Relaxed structures: V5B6

In V5B6, every B atom was replaced by C or P. Each began in the structure of V5B6, and the atoms and the lattice relaxed within its symmetry.

V5C6 (Cmmm), unstable to distortion according to a learned potential, relaxed in PBEsol (VASP):
{"group": "Cmmm", "cell": {"a": 3.415, "b": 19.388, "c": 2.753}, "sites": [["C", "4i", 0, 0.2846, 0], ["C", "4j", 0, 0.095, 0.5], ["C", "4j", 0, 0.4643, 0.5], ["V", "2a", 0, 0, 0], ["V", "4i", 0, 0.3895, 0], ["V", "4j", 0, 0.2011, 0.5]]}

V5P6 (Cmmm), spin-polarized, unstable to distortion according to a learned potential, relaxed in PBEsol (VASP):
{"group": "Cmmm", "cell": {"a": 4.14, "b": 22.173, "c": 3.068}, "sites": [["P", "4i", 0, 0.2812, 0], ["P", "4j", 0, 0.0967, 0.5], ["P", "4j", 0, 0.4552, 0.5], ["V", "2a", 0, 0, 0], ["V", "4i", 0, 0.3833, 0], ["V", "4j", 0, 0.2004, 0.5]]}

V5C6 (Cmmm), held on the lattice of V5B6, relaxed in r2SCAN (VASP):
{"group": "Cmmm", "cell": {"a": 2.967, "b": 21.148, "c": 3.034}, "sites": [["C", "4i", 0, 0.2969, 0], ["C", "4j", 0, 0.1121, 0.5], ["C", "4j", 0, 0.4666, 0.5], ["V", "2a", 0, 0, 0], ["V", "4i", 0, 0.3947, 0], ["V", "4j", 0, 0.1986, 0.5]]}

V5C6 (Cmmm), held on the lattice of V5B6, relaxed in PBEsol (VASP):
{"group": "Cmmm", "cell": {"a": 2.957, "b": 21.078, "c": 3.013}, "sites": [["C", "4i", 0, 0.295, 0], ["C", "4j", 0, 0.1112, 0.5], ["C", "4j", 0, 0.4659, 0.5], ["V", "2a", 0, 0, 0], ["V", "4i", 0, 0.3939, 0], ["V", "4j", 0, 0.199, 0.5]]}
